Computed properties of TiTa2NbAl8 (Imm2)

TiTa2NbAl8 was modelled from TiTa2WAl8 (Imm2; itself made from TiAl2 by substitution) by replacing W by Nb.

PBEsol: plane-wave DFT (VASP), gave the structure
PET-OMAD-S: machine-learned potential, relaxed for itself

Computing times, on virtual CPUs of a shared server
Method | k-points | One run
PBEsol (VASP) | 8×8×8 | 4.5 min on 2 CPUs
PET-OMAD-S | n/a | under 1 s on 1 CPU
One run is the wall time to compute the 12-atom cell from scratch, at fixed geometry with those k-points, plus any analysis of its bands, orbitals and charges, which differs between methods.

The density of states is a broadened average over interpolated bands, and can be 20% or more from the value at the Fermi level itself.

Property | Method and value
Formation energy (eV/atom) | PBEsol gives −0.306, PET-OMAD-S gives −0.315
Volume per atom (Å³) | PBEsol gives 15.77, PET-OMAD-S gives 15.75
Bulk modulus (GPa) | PET-OMAD-S gives 126
Density of states within 0.4 eV of E_F (states/eV per atom) | PBEsol gives 0.46

It has no band gap in PBEsol, and the states at the Fermi level are mainly Ta d, Ti d and Nb d.

At 0 K, PET-OMAD-S finds a vibration that is very soft or unstable.

The crystal is orthorhombic (Imm2). Its primitive cell in fractional coordinates:
a, b, c = 3.936, 3.919, 12.578 Å; α, β, γ = 98.96°, 81°, 90°
Al 0.4121 0.5879 0.1757
Al 0.2493 0.7507 0.5015
Al 0.7484 0.2516 0.5031
Al 0.8378 0.6622 0.3244
Al 0.6621 0.8379 0.6757
Al 0.0015 0.4985 0.9971
Al 0.5025 0.9975 0.9949
Al 0.5861 0.4139 0.8278
Ti 0.0785 0.9215 0.8431
Ta 0.1714 0.3286 0.6572
Ta 0.325 0.175 0.35
Nb 0.9252 0.0748 0.1496